Orthorhombic Nb2AlSiGe from first principles

Nb2AlSiGe was derived from Hf2AlSi2 (Immm) by replacing 50% of the Si by Ge in an ordered pattern, then replacing Hf by Nb.

r2SCAN: meta-GGA DFT (our DFT code), gave the structure
HSE06: hybrid DFT (our DFT code), relaxed for itself
PBEsol: plane-wave DFT (our DFT code), relaxed for itself
PET-OMat-S: machine-learned potential, relaxed for itself

Computing times, on virtual CPUs of a shared AMD EPYC server
Method | k-points | One run
r2SCAN (our DFT code) | 11×11×11 | 84 s on 1 CPU
r2SCAN (GPAW) | 11×11×11 | not given
PBEsol (our DFT code) | 11×11×11 | 49 s on 1 CPU
r2SCAN+SOC (our DFT code) | 11×11×11 | 98 s on 2 CPUs
HSE06 (our DFT code) | 9×9×9 | 54 s on 6 CPUs
PET-OMat-S | n/a | under 1 s on 1 CPU
PBEsol+DMFT (w2dynamics) | 10×10×10 | not given
One run is the wall time to compute the 5-atom cell from scratch, at fixed geometry with those k-points, plus any analysis of its bands, orbitals and charges, which differs between methods. DMFT's k-points and times are for primitive cells, which can have fewer atoms, and one run covers its bands and all the iterations of its loop.

HSE06 tends to make a metal's bands too wide and its moments too large, so a GGA is often nearer to measurement. The density of states is a broadened average over interpolated bands, and can be 20% or more from the value at the Fermi level itself.

Property | r2SCAN | HSE06 | PBEsol | PET-OMat-S
Formation energy (eV/atom) | −0.334 | −0.371 | −0.366 | −0.305
Volume per atom (Å³) | 15.88 | 15.84 | 15.68 | 16.25
Bulk modulus (GPa) | n/a | 159 | 160 | 147
Density of states at E_F (states/eV per atom) | 0.44 | 0.34 | 0.46 | n/a
Shear modulus (GPa) | n/a | 92 | 85 | 83
Debye temperature from elasticity (K) | n/a | 493 | 474 | 471
Highest phonon at Γ (cm⁻¹) | 439 | 432 | 436 | 408

It has no band gap in r2SCAN, and the states at the Fermi level are mainly Nb d. It has none in HSE06 either. BLYP in the program VASP disagrees on the formation energy, giving −0.153 eV/atom. Dynamical mean-field theory (PBEsol+DMFT in w2dynamics; U = 3 eV and J = 0.48 eV on Nb d) describes the paramagnet at 600 K. Such results depend on U and J. The paramagnet is a Fermi liquid. It has a mass enhancement of 1.1 and no large unscreened d moment.

At 0 K, r2SCAN finds no imaginary vibration at the zone centre.

data_Nb2AlSiGe
_symmetry_space_group_name_H-M 'Imm2'
_symmetry_Int_Tables_number 44
_cell_length_a 3.653
_cell_length_b 7.354
_cell_length_c 5.912
_cell_angle_alpha 90
_cell_angle_beta 90
_cell_angle_gamma 90
loop_
_atom_site_label
_atom_site_fract_x
_atom_site_fract_y
_atom_site_fract_z
Al1 0 0.5 0.4856
Ge1 0 0 0.2956
Si1 0 0 0.7046
Nb1 0 0.2821 0.0071